Relaxed structures: Ta2NbSbO10

One point defect at a time was put into Ta2NbSbO10: O vacancy (site 1 of 8); O vacancy (site 5 of 8); O interstitial. The perfect cell has 28 atoms. Its lattice was held, and the atoms relaxed.

A neutral O vacancy (site 1 of 8) in Ta2NbSbO10 (Cm), 28-atom cell, relaxed in PBEsol (VASP):
27
Lattice="0 7.6825 0 7.7209 0 -0.0151 -1.8147 -3.8412 -6.5053" pbc="T T T"
O -0.854 3.837 -5.777
O 3.032 3.76 -5.754
O -0.826 -0.045 -5.564
O 3.026 -0.014 -5.61
O 5.085 1.864 -5.288
O 1.196 -1.988 -5.248
O 5.021 -1.989 -5.218
Ta 4.929 3.723 -5.157
Ta 1.064 -0.118 -5.143
Nb 4.911 -0.118 -5.124
O 1.135 1.874 -5.138
Nb 1.021 3.735 -5.123
O 4.83 0.006 -3.272
O 4.81 3.764 -3.279
O 0.861 3.886 -3.33
O 0.998 -0.091 -3.163
O 1.013 2.216 -1.382
O 4.858 5.738 -1.393
Sb 4.815 -0.023 -1.322
Ta 0.973 0.426 -1.348
O 4.778 1.897 -1.302
Ta 4.824 3.818 -1.334
Sb 0.93 4.284 -1.291
O 2.826 -0.08 -0.932
O 6.816 -0.012 -0.932
O 6.697 3.785 -0.788
O 2.958 3.873 -0.735

A neutral O vacancy (site 5 of 8) in Ta2NbSbO10 (Cm), 28-atom cell, relaxed in PBEsol (VASP):
27
Lattice="0 7.6825 0 7.7209 0 -0.0151 -1.8147 -3.8412 -6.5053" pbc="T T T"
O -0.844 -0.148 -5.66
O 2.991 -0.07 -5.697
O 3.02 3.73 -5.484
O -0.849 3.761 -5.516
O 1.21 -2.044 -5.194
O 5.041 1.786 -5.169
O 4.98 -2.033 -5.057
Ta 1.053 -0.185 -5.062
O 1.145 1.786 -5.123
Ta 4.909 3.656 -5.063
Nb 4.866 -0.173 -5.044
Nb 1.035 3.657 -5.029
O 4.705 -0.02 -3.25
O 0.933 -0.144 -3.184
O 0.954 3.782 -3.178
O 4.843 3.683 -3.084
O 0.985 1.83 -1.299
Ta 4.819 4.201 -1.269
O 4.86 5.991 -1.303
Ta 0.948 -0.09 -1.239
Sb 4.775 0.376 -1.212
Sb 0.939 3.752 -1.227
O 0.9 5.671 -1.207
O 6.671 3.693 -0.853
O 2.941 3.764 -0.838
O 2.821 -0.124 -0.693
O 6.803 -0.033 -0.655

A neutral O interstitial in Ta2NbSbO10 (Cm), 28-atom cell, relaxed in PBEsol (VASP):
29
Lattice="0 7.6825 0 7.7209 0 -0.0151 -1.8147 -3.8412 -6.5053" pbc="T T T"
O 3.066 3.783 -5.774
O -0.77 -0.053 -5.699
O 3.085 -0.045 -5.748
O -0.758 3.793 -5.727
O 1.246 -1.98 -5.224
O 5.059 -1.956 -5.177
Ta 1.147 -0.031 -5.186
O 1.241 1.882 -5.211
O 5.061 1.877 -5.217
Ta 5.007 3.86 -5.23
Nb 4.976 0.023 -5.127
Nb 1.097 3.81 -5.116
O 1.021 -0.062 -3.294
O 4.918 -0.038 -3.274
O 4.198 3.732 -3.329
O 5.702 3.726 -3.276
O 1.03 3.791 -3.268
Ta 1.055 -0.062 -1.388
O 1.02 1.853 -1.36
O 4.881 1.872 -1.36
Ta 4.907 3.776 -1.36
O 0.994 5.71 -1.353
O 4.907 5.685 -1.401
Sb 4.877 -0.064 -1.313
Sb 1.018 3.78 -1.297
O 2.943 -0.072 -0.9
O 6.831 -0.041 -0.816
O 2.954 3.796 -0.827
O 6.824 3.771 -0.798
